Relaxed structures: Fe3Ni

Films of Fe3Ni with (111) faces were cut to different thicknesses. Each has the bulk's composition, and bare surfaces. The in-plane lattice was held at the bulk's, and all atoms relaxed.

The (111) surface of Fe3Ni (Pm-3m), 4.0 Å film, spin-polarized, relaxed in PBEsol (VASP):
8
Lattice="4.9209 0 0 -2.4605 4.2616 0 0 0 15.0089" pbc="T T F"
Fe 0 1.417 6.45
Fe -1.234 3.553 6.45
Fe 1.234 3.553 6.45
Ni 2.46 1.421 6.552
Ni 0 2.841 8.457
Fe 1.227 0.708 8.559
Fe 3.694 0.708 8.559
Fe 2.46 2.845 8.559

The (111) surface of Fe3Ni (Pm-3m), 6.0 Å film, spin-polarized, relaxed in PBEsol (VASP):
12
Lattice="4.9209 0 0 -2.4605 4.2616 0 0 0 17.0178" pbc="T T F"
Fe 0 1.431 6.418
Fe -1.221 3.546 6.418
Fe 1.221 3.546 6.418
Ni 2.46 1.421 6.463
Fe 1.23 0.71 8.509
Fe 3.691 0.71 8.509
Ni 0 2.841 8.509
Fe 2.46 2.841 8.509
Ni 0 0 10.555
Fe -1.221 2.136 10.6
Fe 1.221 2.136 10.6
Fe 0 4.251 10.6

The (111) surface of Fe3Ni (Pm-3m), 8.0 Å film, spin-polarized, relaxed in PBEsol (VASP):
16
Lattice="4.9209 0 0 -2.4605 4.2616 0 0 0 19.0267" pbc="T T F"
Fe 0 1.424 6.438
Fe -1.227 3.549 6.438
Fe 1.227 3.549 6.438
Ni 2.46 1.421 6.483
Fe 1.222 0.706 8.516
Fe 3.699 0.706 8.516
Ni 0 2.841 8.451
Fe 2.46 2.85 8.516
Fe -1.222 2.135 10.51
Fe 1.222 2.135 10.51
Fe 0 4.253 10.51
Ni 0 0 10.575
Ni 2.46 1.421 12.543
Fe 0 1.417 12.589
Fe -1.234 3.553 12.589
Fe 1.234 3.553 12.589

The (111) surface of Fe3Ni (Pm-3m), 10.0 Å film, spin-polarized, relaxed in PBEsol (VASP):
20
Lattice="4.9209 0 0 -2.4605 4.2616 0 0 0 21.0356" pbc="T T F"
Fe 0 1.424 6.433
Fe -1.227 3.55 6.433
Fe 1.227 3.55 6.433
Ni 2.46 1.421 6.479
Fe 1.229 0.71 8.515
Fe 3.692 0.71 8.515
Ni 0 2.841 8.454
Fe 2.46 2.842 8.515
Ni 0 0 10.518
Fe 2.46 0 10.518
Fe -1.23 2.131 10.518
Fe 1.23 2.131 10.518
Fe 0 1.419 12.521
Fe -1.231 3.552 12.521
Fe 1.231 3.552 12.521
Ni 2.46 1.421 12.581
Fe 1.233 0.712 14.602
Fe 3.688 0.712 14.602
Ni 0 2.841 14.556
Fe 2.46 2.838 14.602
